Crystal record: NbAg8 (I4/mmm)

NbAg8 was modelled from TiCu8 (I4/mmm) by replacing Cu by Ag, then replacing Ti by Nb.

How was it computed?
Structure relaxed by PBEsol in our DFT code. Relaxed separately: the machine-learned potential SevenNet-0, r2SCAN (our DFT code) and r2SCAN-L (VASP).

Computing times, on virtual CPUs of a shared AMD EPYC server
Method | k-points | One run
PBEsol (our DFT code) | 8×8×8 | 45 s on 1 CPU
r2SCAN (our DFT code) | 8×8×8 | 42 s on 1 CPU
r2SCAN-L (VASP) | 8×8×8 | not given
SevenNet-0 | n/a | under 1 s on 1 CPU
PBEsol+DMFT (w2dynamics) | 10×10×10 | not given
One run is the wall time to compute the 9-atom cell from scratch, at fixed geometry with those k-points, plus any analysis of its bands, orbitals and charges, which differs between methods. DMFT's k-points and times are for primitive cells, which can have fewer atoms, and one run covers its bands and all the iterations of its loop.

r2SCAN-L is an orbital-free form of r2SCAN, which takes the density's Laplacian in place of the kinetic energy density. The density of states is a broadened average over interpolated bands, and can be 20% or more from the value at the Fermi level itself.

What does the calculation predict?
Property | Method and value
Formation energy (eV/atom) | PBEsol gives 0.204, SevenNet-0 gives 0.131, r2SCAN gives 0.240, r2SCAN-L gives 0.238
Volume per atom (Å³) | PBEsol gives 16.83, SevenNet-0 gives 17.90, r2SCAN gives 17.43, r2SCAN-L gives 17.82
Bulk modulus (GPa) | PBEsol gives 126, SevenNet-0 gives 97, r2SCAN gives 110
Density of states at E_F (states/eV per atom) | PBEsol gives 0.70, r2SCAN gives 0.72, r2SCAN-L gives 0.80
Shear modulus (GPa) | PBEsol gives 30, SevenNet-0 gives 19, r2SCAN gives 25
Debye temperature from elasticity (K) | PBEsol gives 223, SevenNet-0 gives 180, r2SCAN gives 205
Highest phonon at Γ (cm⁻¹) | PBEsol gives 179, SevenNet-0 gives 167, r2SCAN gives 172

It has no band gap in PBEsol. The hybrid HSE12 in our DFT code has no result, as it relaxes the crystal to another structure. Dynamical mean-field theory (PBEsol+DMFT in w2dynamics; U = 3 eV and J = 0.48 eV on Nb d) describes the paramagnet at 600 K. Such results depend on U and J. The paramagnet is a metal whose quasiparticles are damped, so its mass enhancement is rough. It has a mass enhancement of 1.5 and unscreened d moments of up to 1.1 μB.

What is known of its stability?
At 0 K, PBEsol finds no imaginary vibration at the zone centre. In PBEsol it is unstable against its elements.

Where are the atoms?
Tetragonal, I4/mmm (No. 139), with a = 8.794 Å, c = 3.916 Å
Nb 2a (0, 0, 0)
Ag 8h (0.335, 0.335, 0), 8i (0, 0.332, 0)